Relaxed structures: ZrTi4N5

In ZrTi4N5, one N atom in 20 (site 1 of 3) was replaced by B or O. All runs used one cell of 40 atoms, in which the atoms and the lattice relaxed.

B substituting for N (site 1 of 3) in ZrTi4N5 (R-3m), 1 in 20, relaxed in r2SCAN:
{"group": "R-3m", "cell": {"a": 6.105, "c": 37.458}, "sites": [["B", "3a", 0, 0, 0], ["N", "6c", 0, 0, 0.2041], ["N", "6c", 0, 0, 0.3991], ["N", "9e", 0, 0.5, 0], ["N", "18h", 0.0001, 0.5001, 0.7958], ["N", "18h", 0.0019, 0.501, 0.3985], ["Ti", "6c", 0, 0, 0.0974], ["Ti", "6c", 0, 0, 0.3007], ["Ti", "18h", 0.0009, 0.5004, 0.3007], ["Ti", "18h", 0.0014, 0.5007, 0.9024], ["Zr", "3b", 0, 0, 0.5], ["Zr", "9d", 0, 0.5, 0.5]]}

B substituting for N (site 1 of 3) in ZrTi4N5 (R-3m), 1 in 20, relaxed in PBEsol:
{"group": "R-3m", "cell": {"a": 6.063, "c": 37.191}, "sites": [["B", "3a", 0, 0, 0], ["N", "6c", 0, 0, 0.2041], ["N", "6c", 0, 0, 0.399], ["N", "9e", 0, 0.5, 0], ["N", "18h", 0.0002, 0.5001, 0.7957], ["N", "18h", 0.0016, 0.5008, 0.3984], ["Ti", "6c", 0, 0, 0.0973], ["Ti", "6c", 0, 0, 0.3008], ["Ti", "18h", 0.0015, 0.5007, 0.9024], ["Ti", "18h", 0.0027, 0.5014, 0.3006], ["Zr", "3b", 0, 0, 0.5], ["Zr", "9d", 0, 0.5, 0.5]]}

O substituting for N (site 1 of 3) in ZrTi4N5 (R-3m), 1 in 20, relaxed in r2SCAN:
{"group": "R-3m", "cell": {"a": 6.098, "c": 37.319}, "sites": [["N", "6c", 0, 0, 0.1014], ["N", "6c", 0, 0, 0.2957], ["N", "9d", 0, 0.5, 0.5], ["N", "18h", 0.0006, 0.5003, 0.2958], ["N", "18h", 0.0015, 0.5008, 0.1023], ["O", "3b", 0, 0, 0.5], ["Ti", "6c", 0, 0, 0.1988], ["Ti", "6c", 0, 0, 0.4026], ["Ti", "18h", 0.0013, 0.5006, 0.5971], ["Ti", "18h", 0.0141, 0.507, 0.8], ["Zr", "3a", 0, 0, 0], ["Zr", "9e", 0, 0.5, 0]]}

O substituting for N (site 1 of 3) in ZrTi4N5 (R-3m), 1 in 20, relaxed in PBEsol:
{"group": "R-3m", "cell": {"a": 6.056, "c": 37.057}, "sites": [["N", "6c", 0, 0, 0.2044], ["N", "6c", 0, 0, 0.3985], ["N", "9e", 0, 0.5, 0], ["N", "18h", 0.0005, 0.5003, 0.7957], ["N", "18h", 0.0016, 0.5008, 0.6023], ["O", "3a", 0, 0, 0], ["Ti", "6c", 0, 0, 0.0973], ["Ti", "6c", 0, 0, 0.3011], ["Ti", "18h", 0.001, 0.5005, 0.0971], ["Ti", "18h", 0.0133, 0.5067, 0.3001], ["Zr", "3b", 0, 0, 0.5], ["Zr", "9d", 0, 0.5, 0.5]]}
